Relaxed structures: Na3Cu5O4

One point defect at a time was put into Na3Cu5O4: O vacancy (next to 2 Cu); Cu-on-Na antisite (10-fold site). The perfect cell has 24 atoms. Its lattice was held, and the atoms relaxed.

Na3Cu5O4 (Cm), relaxed in PBEsol (VASP):
{"group": "Cm", "cell": {"a": 5.733, "b": 6.047, "c": 9.541, "beta": 95.1}, "sites": [["Cu", "2a", 0.2651, 0, 0.3525], ["Cu", "2a", 0.2776, 0.5, 0.8826], ["Cu", "2a", 0.3141, 0.5, 0.3505], ["Cu", "4b", 0.0125, 0.2356, 0.1482], ["Na", "2a", 0.3087, 0, 0.9011], ["Na", "4b", 0.3234, 0.2537, 0.6116], ["O", "2a", 0.0051, 0, 0.0265], ["O", "2a", 0.0227, 0.5, 0.2468], ["O", "2a", 0.0591, 0, 0.4914], ["O", "2a", 0.0759, 0.5, 0.729]]}

Na3Cu5O4 (Cm), relaxed in PBE+D3 (SIESTA):
{"group": "Cm", "cell": {"a": 5.7, "b": 6.04, "c": 9.673, "beta": 95.56}, "sites": [["Cu", "2a", 0.2606, 0, 0.3574], ["Cu", "2a", 0.2853, 0.5, 0.8777], ["Cu", "2a", 0.3079, 0.5, 0.3538], ["Cu", "4b", 0.0107, 0.231, 0.1486], ["Na", "2a", 0.3231, 0, 0.9], ["Na", "4b", 0.3191, 0.253, 0.6116], ["O", "2a", 0.0137, 0.5, 0.2465], ["O", "2a", 0.0194, 0, 0.0212], ["O", "2a", 0.0551, 0, 0.4977], ["O", "2a", 0.0753, 0.5, 0.7252]]}

A neutral O vacancy (next to 2 Cu) in Na3Cu5O4 (Cm), 24-atom cell, relaxed in PBEsol (VASP):
23
Lattice="5.7272 0 0.2565 0 -6.0473 0 2.4415 3.0237 -9.4038" pbc="T T T"
Na 4.193 -3.024 -8.419
Na 7.183 0 -8.294
Cu 6.913 -3.024 -8.138
Cu 4.107 0 -8.144
O 2.989 0 -6.75
O 5.844 -3.024 -6.695
Na 1.53 -1.51 -5.746
Na 1.53 1.51 -5.746
Na 4.471 -1.48 -5.575
Na 4.471 1.48 -5.575
O 5.849 0 -4.396
Cu 1.392 0 -3.296
Cu 1.856 -3.024 -3.192
Cu 4.12 -3.024 -3.071
Cu 4.482 0 -3.127
O 5.819 -3.024 -2.24
O 2.876 0 -2.168
Cu 5.732 -4.6 -1.247
Cu 2.889 -4.439 -1.241
Cu 2.889 -1.609 -1.241
Cu 5.732 -1.448 -1.247
O 2.893 -3.024 -0.059
O 5.689 0 -0.085

A neutral O vacancy (next to 2 Cu) in Na3Cu5O4 (Cm), 24-atom cell, relaxed in PBE+D3 (SIESTA):
23
Lattice="5.6929 0 0.2831 0 -6.0399 0 2.3884 3.0199 -9.5206" pbc="T T T"
Na 4.134 -3.02 -8.531
Na 7.167 0 -8.363
Cu 6.791 -3.02 -8.172
Cu 4.069 0 -8.175
O 2.893 0 -6.793
O 5.685 -3.02 -6.726
Na 4.295 -1.498 -5.586
Na 7.088 -1.511 -5.56
Na 4.295 1.498 -5.586
Na 7.088 1.511 -5.56
O 5.736 0 -4.486
Cu 2.026 -3.02 -3.377
Cu 1.339 0 -3.406
Cu 4.388 0 -3.153
Cu 4.286 -3.02 -3.115
O 5.98 -3.02 -2.262
O 2.767 0 -2.174
Cu 2.908 -4.4 -1.253
Cu 2.908 -1.64 -1.253
Cu 5.722 -4.6 -1.246
Cu 5.722 -1.44 -1.246
O 2.938 -3.02 0.018
O 5.633 0 -0.024

A neutral Cu-on-Na antisite (10-fold site) in Na3Cu5O4 (Cm), 24-atom cell, relaxed in PBEsol (VASP):
24
Lattice="5.7272 0 0.2565 0 -6.0473 0 2.4415 3.0237 -9.4038" pbc="T T T"
Cu 4.336 -3.024 -8.39
Na 7.09 0 -8.265
Cu 6.967 -3.024 -8.249
Cu 4.034 0 -8.208
O 5.639 -3.024 -7.006
O 2.906 0 -6.8
Na 1.546 -1.536 -5.781
Na 1.546 1.536 -5.781
Na 4.357 -1.499 -5.693
Na 4.357 1.499 -5.693
O 2.94 -3.024 -4.508
O 5.871 0 -4.422
Cu 1.393 0 -3.286
Cu 1.592 -3.024 -3.228
Cu 4.201 -3.024 -3.137
Cu 4.546 0 -3.133
O 2.932 0 -2.215
O 5.705 -3.024 -2.017
Cu 2.89 -4.519 -1.162
Cu 2.89 -1.528 -1.162
Cu 5.888 -4.627 -1.071
Cu 5.888 -1.42 -1.071
O 2.866 -3.024 -0.103
O 0.34 0 -0.112

A neutral Cu-on-Na antisite (10-fold site) in Na3Cu5O4 (Cm), 24-atom cell, relaxed in PBE+D3 (SIESTA):
24
Lattice="5.6929 0 0.2831 0 -6.0399 0 2.3884 3.0199 -9.5206" pbc="T T T"
Cu 4.303 -3.02 -8.417
Na 7.169 0 -8.376
Cu 6.904 -3.02 -8.291
Cu 4.079 0 -8.228
O 5.604 -3.02 -6.976
O 2.893 0 -6.84
Na 4.3 -1.495 -5.691
Na 4.3 1.495 -5.691
Na 7.177 -1.546 -5.637
Na 7.177 1.546 -5.637
O 2.833 -3.02 -4.619
O 5.806 0 -4.531
Cu 1.378 0 -3.403
Cu 1.467 -3.02 -3.323
Cu 4.071 -3.02 -3.19
Cu 4.505 0 -3.173
O 2.871 0 -2.242
O 5.567 -3.02 -2.022
Cu 5.819 -4.669 -1.113
Cu 2.873 -4.515 -1.135
Cu 2.873 -1.525 -1.135
Cu 5.819 -1.371 -1.113
O 0.373 0 -0.088
O 2.965 -3.02 -0.033
